Relaxed structures: HfWO5

The Hf and W atoms of HfWO5 were arranged in different patterns on the sites that they share. All patterns used one cell of 14 atoms with 4 of these sites, and the atoms and the lattice relaxed.

HfWO5 (Pm), relaxed in r2SCAN (VASP):
{"group": "Pm", "cell": {"a": 3.877, "b": 3.794, "c": 6.543, "beta": 98.34}, "sites": [["Hf", "1a", 0.6981, 0, 0.7876], ["O", "1a", 0.2453, 0, 0.908], ["O", "1a", 0.3955, 0, 0.4903], ["O", "1a", 0.7977, 0, 0.1628], ["O", "1b", 0.3103, 0.5, 0.2047], ["O", "1b", 0.7727, 0.5, 0.7311], ["W", "1a", 0.2804, 0, 0.2156]]}

HfWO5 (C2/m), Cm order with 86% unlike pairs, relaxed in r2SCAN (VASP):
{"group": "C2/m", "cell": {"a": 7.721, "b": 7.77, "c": 6.857, "beta": 106.57}, "sites": [["Hf", "4i", 0.177, 0, 0.2021], ["O", "4i", 0.081, 0.5, 0.8657], ["O", "4i", 0.1019, 0, 0.8725], ["O", "4i", 0.2472, 0.5, 0.4878], ["O", "8j", 0.1778, 0.261, 0.1987], ["W", "4i", 0.1773, 0.5, 0.2126]]}

HfWO5 (C2/m), Cm order with 71% unlike pairs, relaxed in r2SCAN (VASP):
{"group": "C2/m", "cell": {"a": 7.713, "b": 7.797, "c": 6.844, "beta": 106.87}, "sites": [["Hf", "4i", 0.072, 0, 0.7909], ["O", "2c", 0, 0, 0.5], ["O", "2d", 0, 0.5, 0.5], ["O", "4i", 0.1488, 0.5, 0.1238], ["O", "4i", 0.1713, 0, 0.1346], ["O", "8j", 0.067, 0.2634, 0.7965], ["W", "4i", 0.0721, 0.5, 0.7912]]}
